Relaxed structures from a DFT study of W on Si's site in GeSi (F-43m)

They can include metastable forms and reference structures, such as a clean host or a free molecule. Learned potentials proposed many of the starting structures, and made any amorphous part.

A periodic cell (Ge27Si26W, charge -1, net moment 1 μB), relaxed in HSE06:
54
Lattice="-8.3202 0 8.3202 0 8.3202 8.3202 -8.3202 8.3202 0" pbc="T T T"
Ge -2.769 2.775 0.006
Ge -2.771 0.008 2.779
Ge -5.553 2.782 2.782
Ge -8.331 5.558 2.781
Ge -2.8 5.562 2.771
Ge -5.546 8.296 2.834
Si -4.163 4.169 4.176
Si -6.94 6.931 4.185
Si -9.701 9.732 4.153
Ge -8.329 8.33 5.549
Ge -5.547 0.01 5.556
Ge -5.564 5.545 5.558
Ge -11.099 5.552 5.554
Ge -2.78 8.306 5.553
Ge -11.096 11.073 5.553
Si -6.951 4.179 6.94
Si -4.166 6.933 6.945
Si -9.714 6.953 6.94
Si -12.495 9.732 6.95
Si -6.935 9.723 6.933
Si -9.714 12.491 6.933
Ge -5.551 2.825 8.324
Ge -13.862 5.557 8.328
Ge -8.335 5.557 8.328
Ge -11.105 8.327 8.325
Ge -5.551 8.328 8.327
Ge -8.323 11.102 8.324
Ge -11.081 13.88 8.341
Si -9.728 4.192 9.723
Si -6.94 6.946 9.714
Si -12.489 6.958 9.727
W -15.265 9.709 9.716
Si -9.716 9.723 9.711
Si -4.162 9.722 9.714
Si -12.475 12.506 9.708
Si -6.938 12.5 9.713
Si -9.706 15.277 9.701
Ge -8.326 2.837 11.104
Ge -5.542 5.56 11.098
Ge -8.328 8.329 11.101
Ge -11.106 11.096 11.104
Si -9.711 6.933 12.484
Si -12.467 9.685 12.494
Si -6.942 9.723 12.493
Si -15.241 12.502 12.487
Si -9.711 12.487 12.486
Si -12.481 15.275 12.485
Ge -13.857 11.09 13.862
Ge -8.338 11.091 13.886
Ge -16.631 13.866 13.871
Si -9.733 9.685 15.25
Si -15.25 15.252 15.242
Si -12.484 12.485 15.263
Ge -8.328 8.297 16.59

A periodic cell (Ge27Si26W, charge -2), relaxed in HSE06:
54
Lattice="-8.3202 0 8.3202 0 8.3202 8.3202 -8.3202 8.3202 0" pbc="T T T"
Ge -5.549 2.787 2.783
Ge -8.33 5.566 2.785
Ge -2.784 5.552 2.767
Ge -11.086 8.328 2.782
Ge -5.505 8.298 2.83
Si -9.687 9.744 4.138
Si -4.15 4.167 4.18
Si -6.92 6.942 4.178
Ge -5.562 5.549 5.549
Ge -8.329 8.327 5.539
Ge -8.326 2.787 5.572
Ge -11.099 5.556 5.551
Ge -13.87 8.327 5.566
Ge -2.776 8.315 5.556
Ge -11.097 11.046 5.553
Ge -8.307 13.866 5.557
Si -6.92 4.185 6.947
Si -4.163 6.934 6.942
Si -9.712 6.957 6.941
Si -6.939 9.726 6.925
Si -9.726 12.488 6.927
Si -12.514 9.745 6.963
Ge -11.081 2.788 8.326
Ge -13.868 5.566 8.321
Ge -8.329 5.558 8.322
Ge -11.113 8.329 8.322
Ge -5.55 8.335 8.324
Ge -0.035 8.314 8.293
Ge -8.329 11.105 8.322
Ge -11.094 13.867 8.346
Ge -5.597 2.788 8.36
Si -9.704 4.186 9.731
Si -12.477 6.944 9.729
Si -6.939 6.95 9.713
W -15.25 9.642 9.726
Si -9.725 9.726 9.712
Si -4.153 9.727 9.713
Si -12.502 12.498 9.697
Si -6.94 12.504 9.713
Si -9.718 15.268 9.696
Ge -8.291 2.791 11.056
Ge -5.549 5.557 11.103
Ge -8.329 8.335 11.103
Ge -11.117 11.107 11.102
Si -9.71 6.933 12.489
Si -12.466 9.696 12.506
Si -6.938 9.727 12.499
Si -15.275 12.5 12.472
Si -9.709 12.489 12.484
Si -12.488 15.278 12.484
Ge -13.87 11.107 13.855
Si -9.726 9.697 15.247
Si -12.488 12.49 15.263
Si -15.277 15.266 15.252

A periodic cell (Ge27Si26W, charge +2), relaxed in HSE06:
54
Lattice="-8.3202 0 8.3202 0 8.3202 8.3202 -8.3202 8.3202 0" pbc="T T T"
Ge -5.596 8.158 2.719
Ge -0.264 2.796 2.796
Ge -2.779 5.568 2.807
Si -4.173 4.16 4.147
Si -6.974 6.887 4.198
Si -9.786 9.63 4.234
Ge -5.514 5.567 5.541
Ge -5.551 11.07 5.549
Ge -2.76 2.831 5.559
Ge -8.312 8.31 5.573
Ge -2.744 8.295 5.579
Ge -8.321 13.902 5.587
Si -6.994 4.219 6.842
Si -9.717 6.915 6.918
Si -12.405 9.627 6.85
Si -6.933 9.703 6.944
Si -4.158 6.941 6.954
Si -9.68 12.494 6.963
Ge -5.524 2.789 8.051
Ge -8.321 5.555 8.315
Ge -11.063 8.31 8.324
Ge -5.547 8.316 8.326
Ge -8.307 11.088 8.331
Ge -2.791 11.064 8.293
Ge -5.553 13.848 8.309
Ge -11.059 13.898 8.325
Ge -16.347 8.562 8.619
Si -9.796 4.222 9.642
Si -12.439 6.887 9.659
Si -6.942 6.938 9.697
Si -9.692 9.701 9.704
Si -4.168 9.711 9.705
Si -12.513 12.43 9.724
Si -6.929 12.483 9.711
Si -9.624 15.332 9.74
W -14.821 10.243 10.139
Ge -5.573 5.532 11.073
Ge -8.312 8.315 11.092
Ge -2.803 8.299 11.08
Ge -11.086 11.066 11.089
Ge -5.552 11.086 11.087
Ge -8.329 13.848 11.089
Si -9.688 6.943 12.483
Si -12.494 9.708 12.464
Si -6.935 9.711 12.472
Si -15.246 12.443 12.458
Si -9.718 12.472 12.476
Si -12.491 15.217 12.469
Ge -5.562 8.295 13.836
Ge -8.347 11.063 13.848
Ge -11.103 13.848 13.857
Si -12.484 12.473 15.241
Si -9.627 9.69 15.334
Si -15.226 15.333 15.338

A periodic cell (Ge27Si26W, charge +2, net moment 2 μB), relaxed in HSE06:
54
Lattice="-8.3202 0 8.3202 0 8.3202 8.3202 -8.3202 8.3202 0" pbc="T T T"
Ge -5.539 2.793 2.776
Ge -8.321 5.55 2.779
Ge -11.093 8.32 2.78
Ge -5.535 8.299 2.779
Ge -0.078 2.845 2.858
Si -4.155 4.158 4.161
Si -6.931 6.926 4.152
Si -9.724 9.691 4.179
Ge -2.769 2.778 5.548
Ge -5.551 5.577 5.533
Ge -13.858 8.32 5.546
Ge -8.322 8.319 5.545
Ge -8.317 2.778 5.555
Si -6.931 4.171 6.911
Si -9.705 6.914 6.931
Si -4.157 6.918 6.934
Si -12.457 9.691 6.913
Si -6.937 9.686 6.927
Si -9.704 12.481 6.933
Ge -5.458 2.844 8.239
Ge -11.083 2.778 8.318
Ge -13.859 5.55 8.315
Ge -8.316 5.557 8.316
Ge -2.762 5.572 8.332
Ge -11.089 8.318 8.313
Ge -5.545 8.338 8.321
Ge -0.018 8.285 8.302
Ge -8.322 11.111 8.316
Si -9.723 4.171 9.701
Si -12.485 6.925 9.703
Si -6.93 6.915 9.707
Si -9.71 9.685 9.701
Si -4.152 9.687 9.712
W -15.263 9.818 9.695
Si -12.459 12.491 9.716
Si -6.931 12.465 9.706
Si -9.701 15.246 9.715
Ge -11.1 5.577 11.084
Ge -5.545 5.556 11.096
Ge -8.315 8.338 11.092
Ge -11.098 11.095 11.097
Si -9.702 6.918 12.481
Si -12.479 9.663 12.478
Si -6.924 9.687 12.486
Si -15.246 12.492 12.501
Si -9.702 12.452 12.479
Si -12.477 15.238 12.481
Ge -8.307 5.572 13.879
Ge -11.092 8.331 13.865
Ge -13.862 11.095 13.858
Ge -11.092 13.864 13.866
Si -9.707 9.667 15.25
Si -12.48 12.452 15.254
Si -15.245 15.247 15.257

A periodic cell (Ge27Si26W, charge -2, net moment 2 μB), relaxed in HSE06:
54
Lattice="-8.3202 0 8.3202 0 8.3202 8.3202 -8.3202 8.3202 0" pbc="T T T"
Ge -5.541 2.784 2.776
Ge -8.317 5.574 2.771
Ge -11.075 8.332 2.782
Ge -5.431 8.247 2.905
Si -9.658 9.767 4.109
Si -4.142 4.165 4.174
Si -6.916 6.931 4.194
Ge -11.092 5.551 5.544
Ge -8.33 8.335 5.53
Ge -11.09 11.04 5.546
Ge -8.319 2.777 5.559
Ge -5.555 5.527 5.553
Ge -13.855 8.334 5.559
Si -6.919 4.16 6.948
Si -4.154 6.931 6.924
Si -9.706 6.957 6.931
Si -6.933 9.72 6.926
Si -9.72 12.489 6.917
Si -12.528 9.767 6.977
Ge -11.077 2.777 8.32
Ge -8.329 5.541 8.309
Ge -13.863 5.573 8.321
Ge -11.108 8.333 8.307
Ge -5.543 8.32 8.315
Ge -8.324 11.106 8.314
Ge -11.089 13.863 8.334
Ge -5.651 2.777 8.413
Si -9.688 4.16 9.723
Si -12.452 6.94 9.725
Si -6.933 6.933 9.702
W -15.228 9.499 9.732
Si -9.713 9.72 9.703
Si -4.153 9.717 9.707
Si -12.499 12.485 9.686
Si -6.932 12.502 9.705
Si -9.715 15.275 9.686
Ge -8.218 2.781 10.993
Ge -11.09 5.532 11.08
Ge -8.323 8.32 11.092
Ge -11.105 11.104 11.088
Ge -13.856 13.868 11.099
Si -9.715 6.932 12.482
Si -12.453 9.709 12.503
Si -6.933 9.718 12.483
Si -15.264 12.486 12.462
Si -9.698 12.489 12.472
Si -12.478 15.278 12.479
Ge -11.097 8.327 13.861
Ge -13.866 11.101 13.853
Ge -16.627 13.859 13.863
Si -9.735 9.702 15.222
Si -15.265 15.265 15.231
Si -12.483 12.489 15.259
Ge -8.396 8.306 16.539

A periodic cell (Ge27Si26W, charge -1, net moment 3 μB), relaxed in HSE06:
54
Lattice="-8.3202 0 8.3202 0 8.3202 8.3202 -8.3202 8.3202 0" pbc="T T T"
Ge -0.026 2.804 2.789
Ge -8.313 5.567 2.776
Ge -5.473 8.309 2.849
Si -4.16 4.175 4.154
Si -6.909 6.944 4.168
Si -9.707 9.707 4.164
Ge -2.773 2.774 5.545
Ge -5.551 5.552 5.535
Ge -8.316 8.313 5.547
Ge -8.319 2.766 5.551
Si -6.922 4.166 6.915
Si -9.698 6.929 6.939
Si -4.154 6.933 6.924
Si -12.474 9.706 6.928
Si -6.931 9.709 6.934
Si -9.703 12.493 6.934
Ge -5.528 2.806 8.287
Ge -8.316 5.521 8.318
Ge -13.862 5.566 8.32
Ge -11.092 8.313 8.321
Ge -5.544 8.31 8.319
Ge -8.318 11.096 8.322
Ge -11.083 13.877 8.329
Si -9.718 4.164 9.71
Si -12.473 6.944 9.726
Si -6.933 6.924 9.705
W -15.242 9.684 9.712
Si -9.706 9.71 9.708
Si -4.157 9.71 9.703
Si -12.469 12.483 9.7
Si -6.931 12.497 9.706
Si -9.704 15.268 9.695
Ge -11.1 5.553 11.081
Ge -8.319 8.312 11.093
Ge -11.095 11.09 11.097
Ge -5.546 11.094 11.09
Ge -13.866 13.848 11.093
Ge -11.091 16.636 11.093
Si -9.714 6.934 12.482
Si -12.455 9.702 12.505
Si -6.932 9.709 12.479
Si -15.261 12.483 12.491
Si -9.695 12.483 12.474
Si -12.481 15.249 12.475
Ge -11.094 8.322 13.865
Ge -13.863 11.089 13.864
Ge -16.631 13.877 13.872
Ge -11.09 13.86 13.867
Ge -13.865 16.634 13.865
Si -9.727 9.7 15.226
Si -12.483 12.482 15.261
Si -15.265 15.266 15.25
Ge -8.376 8.33 16.578
Ge -11.083 11.085 16.634

A periodic cell (Ge27Si26W, net moment 2 μB), relaxed in DD-RSH-CAM:
54
Lattice="-8.3202 0 8.3202 0 8.3202 8.3202 -8.3202 8.3202 0" pbc="T T T"
Ge -8.318 5.537 2.78
Ge -5.548 8.301 2.764
Ge -0.08 2.85 2.857
Si -4.16 4.166 4.157
Si -6.93 6.937 4.153
Si -9.721 9.679 4.176
Ge -5.552 5.555 5.534
Ge -2.772 8.306 5.545
Ge -11.09 11.09 5.546
Ge -5.534 11.074 5.541
Ge -8.309 8.308 5.552
Si -6.943 4.181 6.91
Si -9.703 6.932 6.932
Si -4.159 6.931 6.933
Si -12.46 9.679 6.916
Si -6.929 9.711 6.933
Si -9.702 12.486 6.936
Ge -5.457 2.849 8.241
Ge -8.313 5.55 8.321
Ge -11.081 8.309 8.326
Ge -5.542 8.317 8.317
Ge -8.315 11.091 8.321
Ge -2.766 11.076 8.31
Ge -11.08 13.875 8.328
Ge -8.324 16.606 8.317
Si -9.727 4.182 9.688
Si -12.481 6.936 9.7
Si -6.931 6.943 9.706
Si -9.703 9.712 9.708
Si -4.159 9.712 9.704
W -15.264 9.837 9.695
Si -12.455 12.501 9.729
Si -6.931 12.487 9.706
Si -9.703 15.252 9.72
Ge -11.104 5.556 11.085
Ge -5.547 5.553 11.092
Ge -8.319 8.317 11.095
Ge -2.781 8.311 11.088
Ge -11.094 11.074 11.105
Ge -5.545 11.092 11.091
Si -9.703 6.931 12.479
Si -12.479 9.675 12.477
Si -6.932 9.712 12.478
Si -15.232 12.501 12.503
Si -9.703 12.471 12.482
Si -12.477 15.252 12.483
Ge -5.551 8.311 13.858
Ge -8.324 11.075 13.873
Ge -16.63 13.874 13.877
Ge -11.089 13.855 13.867
Si -9.707 9.677 15.251
Si -12.476 12.472 15.252
Si -15.244 15.252 15.255
Ge -13.859 13.857 16.636

A periodic cell (Ge27Si26W, charge -1, net moment 1 μB), relaxed in DD-RSH-CAM:
54
Lattice="-8.3202 0 8.3202 0 8.3202 8.3202 -8.3202 8.3202 0" pbc="T T T"
Ge -2.769 2.773 0.006
Ge -2.772 0.008 2.779
Ge -5.554 2.783 2.782
Ge -8.331 5.558 2.781
Ge -2.801 5.562 2.77
Ge -5.551 8.297 2.832
Si -4.162 4.169 4.176
Si -6.941 6.931 4.186
Si -9.699 9.731 4.151
Ge -8.328 8.33 5.549
Ge -5.547 0.011 5.554
Ge -5.564 5.543 5.559
Ge -11.099 5.551 5.554
Ge -2.78 8.303 5.553
Ge -11.096 11.07 5.553
Si -6.954 4.178 6.94
Si -4.167 6.932 6.946
Si -9.714 6.954 6.939
Si -6.935 9.723 6.933
Si -9.715 12.491 6.933
Si -12.496 9.73 6.951
Ge -5.55 2.826 8.325
Ge -13.861 5.557 8.328
Ge -8.335 5.559 8.328
Ge -11.104 8.327 8.325
Ge -5.551 8.328 8.326
Ge -8.323 11.103 8.324
Ge -11.08 13.88 8.342
Si -9.728 4.192 9.72
Si -6.941 6.947 9.713
Si -12.49 6.961 9.726
W -15.267 9.712 9.715
Si -9.716 9.724 9.711
Si -4.163 9.723 9.715
Si -12.474 12.507 9.711
Si -6.938 12.501 9.713
Si -9.705 15.279 9.703
Ge -8.325 2.838 11.104
Ge -5.542 5.562 11.098
Ge -8.328 8.329 11.101
Ge -11.106 11.094 11.105
Si -9.711 6.932 12.483
Si -12.467 9.683 12.493
Si -6.942 9.724 12.493
Si -15.237 12.502 12.488
Si -9.711 12.486 12.486
Si -12.48 15.275 12.485
Ge -13.855 11.088 13.862
Ge -8.34 11.089 13.886
Ge -16.631 13.865 13.87
Si -15.247 15.251 15.241
Si -9.733 9.683 15.251
Si -12.483 12.484 15.263
Ge -8.325 8.296 16.59

A periodic cell (Ge27Si26W, charge -2), relaxed in DD-RSH-CAM:
54
Lattice="-8.3202 0 8.3202 0 8.3202 8.3202 -8.3202 8.3202 0" pbc="T T T"
Ge -5.549 2.788 2.783
Ge -8.329 5.566 2.785
Ge -2.784 5.551 2.766
Ge -11.087 8.327 2.781
Ge -5.507 8.301 2.828
Si -9.686 9.741 4.137
Si -4.149 4.168 4.181
Si -6.92 6.942 4.177
Ge -5.563 5.548 5.55
Ge -8.328 8.326 5.539
Ge -8.326 2.786 5.572
Ge -11.099 5.554 5.552
Ge -13.871 8.326 5.565
Ge -2.775 8.313 5.557
Ge -11.097 11.044 5.553
Ge -8.307 13.865 5.557
Si -6.923 4.185 6.949
Si -4.163 6.933 6.942
Si -9.713 6.958 6.94
Si -6.939 9.727 6.926
Si -9.727 12.489 6.926
Si -12.514 9.741 6.963
Ge -11.081 2.787 8.325
Ge -13.868 5.566 8.321
Ge -8.329 5.56 8.323
Ge -11.113 8.328 8.323
Ge -5.549 8.335 8.323
Ge -0.033 8.315 8.295
Ge -8.329 11.106 8.322
Ge -11.094 13.866 8.347
Ge -5.596 2.787 8.359
Si -9.703 4.187 9.729
Si -12.477 6.945 9.729
Si -6.939 6.953 9.713
W -15.25 9.643 9.726
Si -9.725 9.727 9.712
Si -4.154 9.728 9.713
Si -12.503 12.498 9.699
Si -6.94 12.505 9.712
Si -9.718 15.269 9.697
Ge -8.292 2.79 11.057
Ge -5.55 5.56 11.103
Ge -8.329 8.335 11.103
Ge -11.117 11.106 11.102
Si -9.71 6.933 12.489
Si -12.465 9.695 12.507
Si -6.938 9.728 12.498
Si -15.273 12.5 12.47
Si -9.709 12.488 12.484
Si -12.487 15.278 12.485
Ge -13.869 11.106 13.854
Si -9.726 9.696 15.247
Si -12.488 12.49 15.263
Si -15.276 15.267 15.252

A periodic cell (Ge27Si26W, charge +2), relaxed in DD-RSH-CAM:
54
Lattice="-8.3202 0 8.3202 0 8.3202 8.3202 -8.3202 8.3202 0" pbc="T T T"
Ge -5.602 8.171 2.713
Ge -0.265 2.794 2.793
Ge -2.784 5.567 2.803
Si -4.173 4.161 4.147
Si -6.973 6.891 4.191
Si -9.784 9.627 4.232
Ge -5.518 5.566 5.536
Ge -5.556 11.066 5.543
Ge -2.764 2.828 5.556
Ge -8.307 8.312 5.57
Ge -2.738 8.293 5.584
Ge -8.322 13.904 5.594
Si -6.995 4.218 6.841
Si -9.71 6.92 6.926
Si -12.407 9.625 6.853
Si -6.934 9.703 6.947
Si -4.158 6.936 6.952
Si -9.684 12.489 6.961
Ge -5.527 2.787 8.052
Ge -8.317 5.553 8.32
Ge -11.065 8.311 8.329
Ge -5.545 8.314 8.325
Ge -8.305 11.09 8.332
Ge -2.796 11.064 8.294
Ge -5.549 13.844 8.305
Ge -11.051 13.901 8.325
Ge -16.334 8.573 8.632
Si -9.797 4.221 9.64
Si -12.446 6.891 9.66
Si -6.941 6.941 9.698
Si -9.69 9.701 9.703
Si -4.172 9.712 9.708
Si -12.512 12.428 9.715
Si -6.927 12.485 9.712
Si -9.621 15.339 9.745
W -14.808 10.268 10.153
Ge -5.579 5.521 11.066
Ge -8.314 8.313 11.094
Ge -2.811 8.298 11.085
Ge -11.09 11.061 11.084
Ge -5.551 11.09 11.089
Ge -8.333 13.844 11.093
Si -9.69 6.938 12.482
Si -12.493 9.7 12.464
Si -6.932 9.711 12.467
Si -15.254 12.441 12.458
Si -9.728 12.468 12.476
Si -12.496 15.203 12.464
Ge -5.557 8.295 13.829
Ge -8.345 11.062 13.844
Ge -11.098 13.854 13.862
Si -12.484 12.469 15.231
Si -9.62 9.691 15.341
Si -15.221 15.34 15.341

A periodic cell (Ge27Si26W, charge +2, net moment 2 μB), relaxed in DD-RSH-CAM:
54
Lattice="-8.3202 0 8.3202 0 8.3202 8.3202 -8.3202 8.3202 0" pbc="T T T"
Ge -5.539 2.793 2.776
Ge -8.322 5.548 2.781
Ge -11.095 8.318 2.78
Ge -5.543 8.303 2.769
Ge -0.084 2.849 2.865
Si -6.932 6.927 4.149
Si -4.155 4.159 4.16
Si -9.726 9.687 4.181
Ge -2.769 2.779 5.548
Ge -5.551 5.579 5.532
Ge -13.859 8.319 5.545
Ge -8.321 8.317 5.546
Ge -8.318 2.775 5.557
Si -6.932 4.173 6.91
Si -9.705 6.912 6.931
Si -4.157 6.919 6.935
Si -12.455 9.687 6.911
Si -6.938 9.686 6.926
Si -9.704 12.482 6.934
Ge -5.451 2.848 8.233
Ge -11.081 2.775 8.317
Ge -13.858 5.548 8.314
Ge -8.315 5.556 8.317
Ge -2.761 5.573 8.333
Ge -11.088 8.316 8.314
Ge -5.546 8.338 8.321
Ge -8.322 11.111 8.316
Ge -8.332 16.606 8.309
Si -9.724 4.172 9.7
Si -12.487 6.926 9.702
Si -6.93 6.917 9.706
Si -9.71 9.686 9.7
Si -4.152 9.688 9.712
W -15.265 9.836 9.693
Si -12.457 12.492 9.718
Si -6.931 12.465 9.706
Si -9.699 15.246 9.717
Ge -11.101 5.579 11.084
Ge -5.546 5.555 11.095
Ge -8.315 8.338 11.092
Ge -11.099 11.092 11.098
Si -9.701 6.919 12.48
Si -12.482 9.659 12.475
Si -6.924 9.688 12.486
Si -9.702 12.449 12.48
Si -15.244 12.494 12.502
Si -12.478 15.236 12.481
Ge -8.306 5.574 13.88
Ge -11.092 8.328 13.864
Ge -13.861 11.092 13.857
Ge -11.092 13.862 13.865
Si -9.705 9.663 15.252
Si -12.479 12.449 15.254
Si -15.243 15.248 15.26

A periodic cell (Ge27Si26W, charge -2, net moment 2 μB), relaxed in DD-RSH-CAM:
54
Lattice="-8.3202 0 8.3202 0 8.3202 8.3202 -8.3202 8.3202 0" pbc="T T T"
Ge -5.541 2.784 2.776
Ge -2.77 5.531 2.76
Ge -8.316 5.575 2.771
Ge -11.075 8.333 2.782
Ge -5.427 8.245 2.91
Si -9.656 9.767 4.107
Si -4.142 4.165 4.174
Si -6.917 6.931 4.196
Ge -11.092 5.549 5.544
Ge -8.33 8.335 5.53
Ge -11.09 11.037 5.546
Ge -8.319 2.777 5.558
Ge -5.554 5.525 5.553
Ge -13.855 8.334 5.559
Si -6.921 4.16 6.948
Si -4.155 6.93 6.924
Si -9.708 6.958 6.929
Si -6.934 9.721 6.927
Si -9.721 12.488 6.916
Si -12.53 9.767 6.98
Ge -11.078 2.777 8.321
Ge -8.33 5.542 8.308
Ge -13.864 5.574 8.322
Ge -11.108 8.334 8.307
Ge -5.543 8.32 8.315
Ge -8.323 11.107 8.314
Ge -11.088 13.863 8.333
Ge -5.653 2.778 8.415
Si -9.688 4.161 9.72
Si -12.451 6.941 9.724
Si -6.934 6.933 9.702
W -15.226 9.491 9.734
Si -9.712 9.72 9.702
Si -4.154 9.718 9.707
Si -12.499 12.487 9.689
Si -6.931 12.503 9.706
Si -9.715 15.276 9.687
Ge -8.217 2.781 10.99
Ge -8.323 8.319 11.092
Ge -11.104 11.103 11.087
Ge -13.856 13.869 11.1
Si -9.715 6.932 12.481
Si -12.45 9.712 12.505
Si -6.933 9.719 12.482
Si -15.262 12.486 12.462
Si -9.698 12.49 12.471
Si -12.476 15.279 12.48
Ge -11.098 8.325 13.861
Ge -13.867 11.101 13.855
Ge -16.628 13.858 13.863
Si -9.739 9.704 15.219
Si -15.264 15.265 15.231
Si -12.484 12.49 15.26
Ge -8.398 8.308 16.536

A periodic cell (Ge27Si26W, charge -1, net moment 3 μB), relaxed in DD-RSH-CAM:
54
Lattice="-8.3202 0 8.3202 0 8.3202 8.3202 -8.3202 8.3202 0" pbc="T T T"
Ge -0.026 2.804 2.789
Ge -8.313 5.567 2.776
Ge -5.473 8.309 2.849
Si -4.16 4.175 4.154
Si -6.909 6.944 4.168
Si -9.707 9.707 4.164
Ge -2.773 2.774 5.545
Ge -5.551 5.552 5.535
Ge -8.316 8.313 5.547
Ge -8.319 2.766 5.551
Si -6.922 4.166 6.915
Si -9.698 6.929 6.939
Si -4.154 6.933 6.924
Si -12.474 9.706 6.928
Si -6.931 9.709 6.934
Si -9.703 12.493 6.934
Ge -5.528 2.806 8.287
Ge -8.316 5.521 8.318
Ge -13.862 5.566 8.32
Ge -11.092 8.313 8.321
Ge -5.544 8.31 8.319
Ge -8.318 11.096 8.322
Ge -11.083 13.877 8.329
Si -9.718 4.164 9.71
Si -12.473 6.944 9.726
Si -6.933 6.924 9.705
W -15.242 9.684 9.712
Si -9.706 9.71 9.708
Si -4.157 9.71 9.703
Si -12.469 12.483 9.7
Si -6.931 12.497 9.706
Si -9.704 15.268 9.695
Ge -11.1 5.553 11.081
Ge -8.319 8.312 11.093
Ge -11.095 11.09 11.097
Ge -5.546 11.094 11.09
Ge -13.866 13.848 11.093
Ge -11.091 16.636 11.093
Si -9.714 6.934 12.482
Si -12.455 9.702 12.505
Si -6.932 9.709 12.479
Si -15.261 12.483 12.491
Si -9.695 12.483 12.474
Si -12.481 15.249 12.475
Ge -11.094 8.322 13.865
Ge -13.863 11.089 13.864
Ge -16.631 13.877 13.872
Ge -11.09 13.86 13.867
Ge -13.865 16.634 13.865
Si -9.727 9.7 15.226
Si -12.483 12.482 15.261
Si -15.265 15.266 15.25
Ge -8.376 8.33 16.578
Ge -11.083 11.085 16.634
